Trigonal LaYFe2O6 from first principles

LaYFe2O6 was modelled from LaAlO3 (R-3c) by replacing 50% of the La by Y in an ordered pattern, then replacing Al by Fe.

Method
PBE: plane-wave DFT (VASP), gave the structure
MACE-MPA-0: machine-learned potential, relaxed for itself

Computing times, on virtual CPUs of a shared server
Method | k-points | One run
PBE (VASP) | 7×7×7 | 4.3 min on 4 CPUs
MACE-MPA-0 | n/a | under 1 s on 1 CPU
One run is the wall time to compute the 10-atom cell from scratch, at fixed geometry with those k-points, plus any analysis of its bands, orbitals and charges, which differs between methods.

A machine-learned potential finds that this structure, once disturbed, distorts and gains at least 17 meV per atom. The density of states is a broadened average over interpolated bands, and can be 20% or more from the value at the Fermi level itself. PBE often misses the gap of magnetic compounds like this one. Bulk LaYFe2O6 was computed with parallel spins. At its relaxed geometry under PBE, one antiparallel start ends within 15 meV per magnetic atom, so the true order is left open.

Properties
Method | Formation energy (eV/atom) | Spin moment per atom (μB) | Volume per atom (Å³) | Density of states at E_F (states/eV per atom)
PBE | −2.366 | 0.62 | 11.38 | 0.59
MACE-MPA-0 | n/a | n/a | 12.18 | n/a

It has no band gap in PBE, and the states at the Fermi level are mainly Fe d. Local-orbital PBEsol in the program CP2K has no result, as it didn't converge within the allowed steps.

Stability
At 0 K, MACE-MPA-0 finds it unstable, with imaginary vibration at the zone centre (down to 91i cm⁻¹).

Structure
The crystal is trigonal (R32). Its primitive cell in fractional coordinates:
a, b, c = 5.386, 5.386, 5.386 Å; α, β, γ = 61.32°, 61.32°, 61.32°
O 0.8391 0.25 0.6609
O 0.25 0.6609 0.8391
O 0.6609 0.8391 0.25
O 0.1878 0.75 0.3122
O 0.3122 0.1878 0.75
O 0.75 0.3122 0.1878
Fe 0.0005 0.0005 0.0005
Fe 0.4995 0.4995 0.4995
Y 0.25 0.25 0.25
La 0.75 0.75 0.75